Relaxed structures: Ge10Si5C

One point defect at a time was put into Ge10Si5C: Si-on-C antisite; Ge vacancy (site 6 of 10). The perfect cell has 64 atoms. Its lattice was held, and the atoms relaxed.

Ge10Si5C (Pm), relaxed in r2SCAN:
{"group": "Pm", "cell": {"a": 6.663, "b": 3.839, "c": 12.72, "beta": 90.18}, "sites": [["C", "1a", 0.8331, 0, 0.5294], ["Ge", "1a", 0.1344, 0, 0.4789], ["Ge", "1a", 0.159, 0, 0.9659], ["Ge", "1a", 0.1609, 0, 0.2877], ["Ge", "1a", 0.8257, 0, 0.2197], ["Ge", "1a", 0.8363, 0, 0.6915], ["Ge", "1b", 0.3268, 0.5, 0.7178], ["Ge", "1b", 0.3374, 0.5, 0.0324], ["Ge", "1b", 0.3424, 0.5, 0.2266], ["Ge", "1b", 0.6719, 0.5, 0.7692], ["Ge", "1b", 0.6741, 0.5, 0.962], ["Si", "1a", 0.1574, 0, 0.7771], ["Si", "1a", 0.8304, 0, 0.032], ["Si", "1b", 0.3352, 0.5, 0.532], ["Si", "1b", 0.6755, 0.5, 0.2948], ["Si", "1b", 0.6995, 0.5, 0.483]]}

Ge10Si5C (Pm), relaxed in PBEsol:
{"group": "Pm", "cell": {"a": 6.647, "b": 3.833, "c": 12.698, "beta": 90.23}, "sites": [["C", "1a", 0.8326, 0, 0.5285], ["Ge", "1a", 0.1331, 0, 0.4793], ["Ge", "1a", 0.1586, 0, 0.966], ["Ge", "1a", 0.1603, 0, 0.288], ["Ge", "1a", 0.824, 0, 0.2199], ["Ge", "1a", 0.8354, 0, 0.6897], ["Ge", "1b", 0.3248, 0.5, 0.717], ["Ge", "1b", 0.3384, 0.5, 0.033], ["Ge", "1b", 0.344, 0.5, 0.2273], ["Ge", "1b", 0.6712, 0.5, 0.7681], ["Ge", "1b", 0.6747, 0.5, 0.9608], ["Si", "1a", 0.1552, 0, 0.7771], ["Si", "1a", 0.8296, 0, 0.0324], ["Si", "1b", 0.3373, 0.5, 0.5307], ["Si", "1b", 0.6767, 0.5, 0.2971], ["Si", "1b", 0.7042, 0.5, 0.4851]]}

A neutral Si-on-C antisite in Ge10Si5C (Pm), 64-atom cell, relaxed in r2SCAN:
64
Lattice="6.6632 7.6788 0.0103 6.6632 -7.6788 0.0103 6.6437 0 -12.7093" pbc="T T T"
Si 14.427 -3.842 -12.304
Ge 11.061 -1.934 -12.289
Ge 17.736 -1.934 -12.292
Si 14.441 0 -12.311
Ge 11.061 1.934 -12.289
Ge 17.736 1.934 -12.292
Si 14.427 3.842 -12.304
Si 7.772 0 -12.243
Ge 14.46 -3.826 -9.936
Ge 14.47 0 -9.922
Ge 14.46 3.826 -9.936
Ge 11.018 -5.742 -9.848
Ge 11.05 -1.936 -9.836
Ge 7.813 0 -9.827
Ge 11.05 1.936 -9.836
Ge 11.018 5.742 -9.848
Ge 5.521 0 -9.107
Ge 12.236 0 -9.065
Ge 12.248 -3.853 -9.04
Si 8.846 -1.982 -8.986
Si 15.466 -1.916 -8.962
Si 15.466 1.916 -8.962
Si 8.846 1.982 -8.986
Ge 12.248 3.853 -9.04
Ge 5.474 0 -6.701
Si 8.634 -5.771 -6.572
Ge 12.462 -3.855 -6.612
Si 8.787 -2.249 -6.627
Ge 12.397 0 -6.632
Si 8.787 2.249 -6.627
Ge 12.462 3.855 -6.612
Si 8.634 5.771 -6.572
C 7.807 -3.941 -5.986
Si 7.786 0 -5.993
C 14.415 0 -5.969
C 7.807 3.941 -5.986
Si 11.018 -5.726 -5.931
Si 11.133 -1.979 -5.941
Si 11.133 1.979 -5.941
Si 11.018 5.726 -5.931
Ge 7.757 -3.857 -3.906
Ge 14.407 0 -3.899
Ge 7.757 3.857 -3.906
Ge 4.471 -1.913 -3.58
Ge 11.139 -1.914 -3.576
Ge 7.739 0 -3.63
Ge 4.471 1.913 -3.58
Ge 11.139 1.914 -3.576
Ge 8.841 -5.771 -2.901
Si 5.603 -3.84 -2.853
Ge 8.86 -1.959 -2.868
Ge 8.86 1.959 -2.868
Si 5.603 3.84 -2.853
Ge 8.841 5.771 -2.901
Si 5.561 0 -2.756
Si 12.276 0 -2.813
Ge 5.606 -3.833 -0.453
Ge 2.166 -1.907 -0.454
Ge 2.166 1.907 -0.454
Ge 5.606 3.833 -0.453
Ge 8.849 -1.94 -0.442
Ge 5.578 0 -0.379
Ge 12.272 0 -0.399
Ge 8.849 1.94 -0.442

A neutral Si-on-C antisite in Ge10Si5C (Pm), 64-atom cell, relaxed in PBEsol:
64
Lattice="6.6473 7.6669 0.0133 6.6473 -7.6669 0.0133 6.6221 0 -12.6846" pbc="T T T"
Si 14.39 -3.836 -12.273
Ge 11.022 -1.934 -12.258
Ge 17.682 -1.933 -12.258
Si 14.406 0 -12.287
Ge 11.022 1.934 -12.258
Ge 17.682 1.933 -12.258
Si 14.39 3.836 -12.273
Si 7.752 0 -12.195
Ge 14.43 -3.819 -9.911
Ge 14.443 0 -9.904
Ge 14.43 3.819 -9.911
Ge 10.976 -5.73 -9.82
Ge 11.013 -1.934 -9.807
Ge 7.798 0 -9.785
Ge 11.013 1.934 -9.807
Ge 10.976 5.73 -9.82
Ge 5.502 0 -9.087
Ge 12.219 -3.847 -9.012
Ge 12.209 0 -9.044
Ge 12.219 3.847 -9.012
Si 8.818 -1.982 -8.938
Si 15.418 -1.912 -8.915
Si 15.418 1.912 -8.915
Si 8.818 1.982 -8.938
Ge 5.465 0 -6.68
Ge 12.437 -3.846 -6.586
Si 8.748 -2.273 -6.589
Ge 12.365 0 -6.612
Si 8.748 2.273 -6.589
Ge 12.437 3.846 -6.586
Si 8.582 -5.779 -6.535
Si 8.582 5.779 -6.535
C 7.783 -3.958 -5.975
Si 7.795 0 -6.015
C 14.379 0 -5.963
C 7.783 3.958 -5.975
Si 10.974 -5.714 -5.929
Si 11.09 -1.976 -5.938
Si 11.09 1.976 -5.938
Si 10.974 5.714 -5.929
Ge 7.74 -3.858 -3.915
Ge 14.376 0 -3.907
Ge 7.74 3.858 -3.915
Ge 7.723 0 -3.651
Ge 4.468 -1.909 -3.581
Ge 11.12 -1.906 -3.573
Ge 4.468 1.909 -3.581
Ge 11.12 1.906 -3.573
Ge 8.822 -5.765 -2.898
Si 5.598 -3.835 -2.85
Ge 8.838 -1.958 -2.876
Ge 8.838 1.958 -2.876
Si 5.598 3.835 -2.85
Ge 8.822 5.765 -2.898
Si 5.557 0 -2.751
Si 12.261 0 -2.797
Ge 5.594 -3.827 -0.455
Ge 2.154 -1.9 -0.46
Ge 8.825 -1.939 -0.455
Ge 2.154 1.9 -0.46
Ge 8.825 1.939 -0.455
Ge 5.594 3.827 -0.455
Ge 5.565 0 -0.376
Ge 12.248 0 -0.386

A neutral Ge vacancy (site 6 of 10) in Ge10Si5C (Pm), 64-atom cell, relaxed in r2SCAN:
63
Lattice="6.6632 7.6788 0.0103 6.6632 -7.6788 0.0103 6.6437 0 -12.7093" pbc="T T T"
Si 14.423 -3.843 -12.29
Ge 11.039 -1.891 -12.27
Ge 17.687 -1.92 -12.266
Si 7.746 0 -12.311
Ge 11.039 1.891 -12.27
Ge 17.687 1.92 -12.266
Si 14.423 3.843 -12.29
Si 14.317 0 -12.098
Ge 14.456 -3.851 -9.901
Ge 7.744 0 -9.927
Ge 14.456 3.851 -9.901
Ge 10.972 -5.711 -9.813
Ge 11.085 -1.527 -9.811
Ge 11.085 1.527 -9.811
Ge 10.972 5.711 -9.813
Ge 14.095 0 -9.572
Ge 12.194 -3.676 -9.06
Ge 12.194 3.676 -9.06
Si 8.822 -1.882 -8.986
Ge 5.528 0 -9.047
Si 8.822 1.882 -8.986
Si 15.401 -1.905 -8.924
Si 15.401 1.905 -8.924
Ge 12.661 0 -6.898
Si 8.727 -5.733 -6.554
Ge 12.462 -3.815 -6.629
Si 8.709 -1.884 -6.595
Ge 5.786 0 -6.625
Si 8.709 1.884 -6.595
Ge 12.462 3.815 -6.629
Si 8.727 5.733 -6.554
C 7.807 -3.845 -5.965
Si 11.16 -1.85 -6.019
C 7.805 0 -5.99
Si 11.16 1.85 -6.019
C 7.807 3.845 -5.965
Si 11.138 -5.736 -5.949
C 14.536 0 -5.949
Si 11.138 5.736 -5.949
Ge 7.762 -3.828 -3.898
Ge 7.767 0 -3.93
Ge 14.435 0 -3.905
Ge 7.762 3.828 -3.898
Ge 4.492 -1.931 -3.594
Ge 11.159 -1.894 -3.62
Ge 4.492 1.931 -3.594
Ge 11.159 1.894 -3.62
Ge 8.857 -5.758 -2.917
Ge 8.858 -1.9 -2.899
Si 5.624 0 -2.866
Ge 8.858 1.9 -2.899
Ge 8.857 5.758 -2.917
Si 5.611 -3.854 -2.831
Si 12.29 0 -2.818
Si 5.611 3.854 -2.831
Ge 2.157 -1.916 -0.481
Ge 5.585 0 -0.48
Ge 2.157 1.916 -0.481
Ge 5.571 -3.835 -0.411
Ge 8.777 -1.871 -0.406
Ge 12.234 0 -0.412
Ge 8.777 1.871 -0.406
Ge 5.571 3.835 -0.411

A neutral Ge vacancy (site 6 of 10) in Ge10Si5C (Pm), 64-atom cell, relaxed in PBEsol:
63
Lattice="6.6473 7.6669 0.0133 6.6473 -7.6669 0.0133 6.6221 0 -12.6846" pbc="T T T"
Si 14.4 -3.838 -12.255
Si 7.74 0 -12.276
Si 14.4 3.838 -12.255
Ge 11.023 -1.878 -12.207
Ge 17.635 -1.918 -12.23
Ge 11.023 1.878 -12.207
Ge 17.635 1.918 -12.23
Si 14.29 0 -12.062
Ge 14.44 -3.854 -9.868
Ge 7.757 0 -9.896
Ge 14.44 3.854 -9.868
Ge 10.914 -5.712 -9.778
Ge 10.914 5.712 -9.778
Ge 11.128 -1.48 -9.738
Ge 11.128 1.48 -9.738
Ge 13.925 0 -9.564
Ge 12.162 -3.685 -9.042
Ge 5.525 0 -9.031
Ge 12.162 3.685 -9.042
Si 8.834 -1.879 -8.94
Si 15.314 -1.867 -8.898
Si 8.834 1.879 -8.94
Si 15.314 1.867 -8.898
Ge 12.607 0 -6.921
Ge 12.427 -3.8 -6.61
Si 8.654 -1.886 -6.556
Ge 5.774 0 -6.608
Si 8.654 1.886 -6.556
Ge 12.427 3.8 -6.61
Si 8.658 -5.743 -6.529
Si 8.658 5.743 -6.529
Si 11.085 -5.726 -5.961
C 7.777 -3.855 -5.965
Si 11.101 -1.832 -6.017
C 7.78 0 -5.988
Si 11.101 1.832 -6.017
C 7.777 3.855 -5.965
Si 11.085 5.726 -5.961
C 14.489 0 -5.948
Ge 7.743 -3.827 -3.912
Ge 7.753 0 -3.945
Ge 14.397 0 -3.919
Ge 7.743 3.827 -3.912
Ge 4.485 -1.931 -3.607
Ge 11.14 -1.893 -3.621
Ge 4.485 1.931 -3.607
Ge 11.14 1.893 -3.621
Ge 8.837 -5.75 -2.91
Ge 8.84 -1.901 -2.901
Si 5.618 0 -2.87
Ge 8.84 1.901 -2.901
Ge 8.837 5.75 -2.91
Si 5.608 -3.846 -2.817
Si 12.271 0 -2.8
Si 5.608 3.846 -2.817
Ge 2.17 -1.912 -0.48
Ge 5.588 0 -0.49
Ge 2.17 1.912 -0.48
Ge 5.567 -3.823 -0.4
Ge 8.753 -1.861 -0.419
Ge 12.217 0 -0.399
Ge 8.753 1.861 -0.419
Ge 5.567 3.823 -0.4
